Relaxed structures: CdSbO3

One point defect at a time was put into CdSbO3: Cd vacancy (site 2 of 2); Sb vacancy (site 1 of 2); F interstitial. The perfect cell has 30 atoms. Its lattice was held, and the atoms relaxed.

A neutral Cd vacancy (site 2 of 2) in CdSbO3 (R3), 30-atom cell, spin-polarized, relaxed in r2SCAN:
29
Lattice="-5.6679 0 0 -2.834 4.9086 0 0 0 -14.5839" pbc="T T T"
Cd -5.668 3.272 -14.122
O -3.774 0.277 -13.268
O -1.187 1.501 -13.268
O -3.541 3.13 -13.268
Sb 0 0 -12.186
Sb -2.834 1.636 -12.036
O -1.809 0.183 -11.112
O -4.605 1.475 -11.112
O -2.088 3.25 -11.112
Cd -5.668 3.272 -10.139
O -6.733 2.042 -8.328
O -4.069 2.965 -8.328
O -6.201 4.811 -8.328
Sb -2.834 1.636 -7.474
Sb -5.668 3.272 -7.07
O -2.135 0.157 -6.12
O -4.465 1.771 -6.12
O -1.902 2.981 -6.12
Cd 0 0 -5.418
Cd -2.834 1.636 -4.246
O -6.294 1.587 -3.606
O -3.895 3.573 -3.606
O -6.815 4.657 -3.606
Sb -5.668 3.272 -2.676
Sb 0 0 -2.119
O -4.775 2.007 -1.429
O -7.21 3.132 -1.429
O -5.018 4.678 -1.429
Cd -2.834 1.636 -0.538

A neutral Cd vacancy (site 2 of 2) in CdSbO3 (R3), 30-atom cell, spin-polarized, relaxed in PBEsol:
29
Lattice="-5.6651 0 0 -2.8325 4.9061 0 0 0 -14.5659" pbc="T T T"
Cd -5.665 3.271 -14.081
O -3.789 0.278 -13.275
O -1.179 1.485 -13.275
O -3.53 3.143 -13.275
Sb 0 0 -12.183
Sb -2.833 1.635 -12.034
O -1.812 0.169 -11.104
O -4.613 1.485 -11.104
O -2.072 3.252 -11.104
Cd -5.665 3.271 -10.129
O -6.721 2.039 -8.329
O -4.07 2.972 -8.329
O -6.204 4.801 -8.329
Sb -2.833 1.635 -7.47
Sb -5.665 3.271 -7.061
O -2.127 0.152 -6.103
O -4.47 1.766 -6.103
O -1.901 2.988 -6.103
Cd 0 0 -5.405
Cd -2.833 1.635 -4.251
O -6.316 1.593 -3.602
O -3.887 3.546 -3.602
O -6.792 4.673 -3.602
Sb -5.665 3.271 -2.663
Sb 0 0 -2.113
O -4.803 1.983 -1.386
O -7.211 3.168 -1.386
O -4.981 4.661 -1.386
Cd -2.833 1.635 -0.565

A neutral Sb vacancy (site 1 of 2) in CdSbO3 (R3), 30-atom cell, relaxed in r2SCAN:
29
Lattice="-5.6679 0 0 -2.834 4.9086 0 0 0 -14.5839" pbc="T T T"
Cd -5.668 3.272 -14.319
O -3.845 0.203 -13.16
O -1.087 1.477 -13.16
O -3.569 3.228 -13.16
Sb 0 0 -12.315
Sb -2.834 1.636 -12.099
O -1.678 0.192 -11.064
O -4.663 1.357 -11.064
O -2.161 3.36 -11.064
Cd -5.668 3.272 -10.407
Cd 0 0 -9.054
O -6.664 1.926 -8.582
O -4.004 3.083 -8.582
O -6.336 4.809 -8.582
Sb -2.834 1.636 -7.578
Sb -5.668 3.272 -7.179
O -2.192 0.094 -6.444
O -4.49 1.851 -6.444
O -1.82 2.963 -6.444
Cd -2.834 1.636 -4.41
O -6.503 1.801 -3.644
O -3.976 3.285 -3.644
O -6.525 4.732 -3.644
Sb -5.668 3.272 -2.679
Cd 0 0 -2.56
Cd -2.834 1.636 -1.42
O -4.957 1.866 -1.34
O -7.241 3.36 -1.34
O -4.806 4.591 -1.34

A neutral Sb vacancy (site 1 of 2) in CdSbO3 (R3), 30-atom cell, relaxed in PBEsol:
29
Lattice="-5.6651 0 0 -2.8325 4.9061 0 0 0 -14.5659" pbc="T T T"
Cd -5.665 3.271 -14.297
O -3.837 0.193 -13.159
O -1.081 1.487 -13.159
O -3.579 3.227 -13.159
Sb 0 0 -12.298
Sb -2.833 1.635 -12.086
O -1.68 0.187 -11.042
O -4.663 1.361 -11.042
O -2.155 3.358 -11.042
Cd -5.665 3.271 -10.398
Cd 0 0 -9.036
O -6.649 1.922 -8.581
O -4.005 3.093 -8.581
O -6.341 4.797 -8.581
Sb -2.833 1.635 -7.568
Sb -5.665 3.271 -7.173
O -2.191 0.098 -6.416
O -4.484 1.848 -6.416
O -1.822 2.959 -6.416
Cd -2.833 1.635 -4.402
O -6.495 1.781 -3.648
O -3.96 3.297 -3.648
O -6.54 4.734 -3.648
Sb -5.665 3.271 -2.681
Cd 0 0 -2.545
Cd -2.833 1.635 -1.425
O -4.95 1.86 -1.335
O -7.245 3.356 -1.335
O -4.801 4.596 -1.335

A neutral F interstitial in CdSbO3 (R3), 30-atom cell, spin-polarized, relaxed in r2SCAN:
31
Lattice="-5.6679 0 0 -2.834 4.9086 0 0 0 -14.5839" pbc="T T T"
Cd -5.668 3.272 -13.822
O -3.89 0.307 -13.345
O -1.155 1.386 -13.345
O -3.457 3.215 -13.345
Sb 0 0 -12.406
Sb -2.834 1.636 -11.778
O -5.042 1.45 -11.209
O -7.559 3.642 -11.209
O -4.403 4.726 -11.209
Cd -5.668 3.272 -10.11
Cd 0 0 -9.273
O -3.529 0.065 -8.581
O -1.126 1.82 -8.581
O -3.847 3.024 -8.581
Sb -2.834 1.636 -7.616
Sb -5.668 3.272 -6.919
O -1.971 0.345 -6.292
O -4.384 1.534 -6.292
O -2.148 3.029 -6.292
Cd 0 0 -5.331
F -5.668 3.272 -4.773
Cd -2.834 1.636 -4.452
O -4.049 0.02 -3.322
O -0.826 1.392 -3.322
O -3.627 3.497 -3.322
Sb -5.668 3.272 -2.631
Sb 0 0 -2.092
O -5.007 1.715 -1.227
O -7.347 3.478 -1.227
O -4.65 4.623 -1.227
Cd -2.834 1.636 -0.469

A neutral F interstitial in CdSbO3 (R3), 30-atom cell, spin-polarized, relaxed in PBEsol:
31
Lattice="-5.6651 0 0 -2.8325 4.9061 0 0 0 -14.5659" pbc="T T T"
Cd -5.665 3.271 -13.866
O -3.879 0.284 -13.328
O -1.139 1.404 -13.328
O -3.479 3.217 -13.328
Sb 0 0 -12.385
Sb -2.833 1.635 -11.767
O -5.004 1.428 -11.151
O -7.591 3.62 -11.151
O -4.4 4.764 -11.151
Cd -5.665 3.271 -10.143
Cd 0 0 -9.242
O -3.518 0.033 -8.562
O -1.102 1.843 -8.562
O -3.878 3.03 -8.562
Sb -2.833 1.635 -7.597
Sb -5.665 3.271 -6.951
O -1.96 0.344 -6.282
O -4.387 1.525 -6.282
O -2.151 3.037 -6.282
Cd 0 0 -5.318
F -5.665 3.271 -4.767
Cd -2.833 1.635 -4.451
O -4.046 0.025 -3.329
O -0.831 1.389 -3.329
O -3.62 3.491 -3.329
Sb -5.665 3.271 -2.653
Sb 0 0 -2.084
O -4.99 1.727 -1.223
O -7.34 3.458 -1.223
O -4.666 4.627 -1.223
Cd -2.833 1.635 -0.473
